Computed properties of BaSrZr2O6 (Pm)

BaSrZr2O6 was built from BaSrTi2O6 (Pm; itself made from BaTiO3 by substitution) by replacing Ti by Zr.

How was it computed?
The DFT code relaxed the cell in PBE, with the DFT code's soft PAW datasets, plane waves to 420 eV, Gaussian smearing of 0.02 eV. A copy was also relaxed with the machine-learned potential MACE-MPA-0.

Computing times, on virtual CPUs of a shared Intel Xeon (Granite Rapids) server
Method | k-points | One run
PBE | 7×5×5 | 49 s on 1 CPU
MACE-MPA-0 | n/a | under 1 s on 1 CPU
One run is the wall time to compute the 10-atom cell from scratch, at fixed geometry with those k-points, plus any analysis of its bands, orbitals and charges, which differs between methods.

A machine-learned potential finds that this structure, once disturbed, distorts and gains at least 12 meV per atom.

Where are the atoms?
The crystal is monoclinic (Pm). Its primitive cell in POSCAR format:
BaSrZr2O6
1.0
4.1955 0 0.0052
0 5.9382 0
-0.0164 0 5.9561
O Zr Sr Ba
6 2 1 1
Direct
0.0066 0 0.4937
0.5088 0.7443 0.7361
0.5088 0.2557 0.7361
0.0066 0.5 0.9754
0.5093 0.249 0.2405
0.5093 0.751 0.2405
0.5044 0 0.4964
0.5045 0.5 0.9998
0.9957 0.5 0.5243
0.0036 0 0.9994

Zr has 6 O at 2.07 to 2.14 Å.

What does the calculation predict?
Method | Band gap (eV) | Formation energy (eV/atom) | Volume per atom (Å³) | Harmonic-mean electron mass (m_e)
PBE | 3.28 | −3.262 | 14.84 | 0.556
MACE-MPA-0 | n/a | −3.366 | 15.13 | n/a

In PBE the gap is indirect.

What has been measured?
A sample of this composition has been made, with a cell that fits Imma (Rout, 2006).

What is known of its stability?
At 0 K, MACE-MPA-0 finds it unstable, with imaginary vibration at the zone centre (down to 91i cm⁻¹).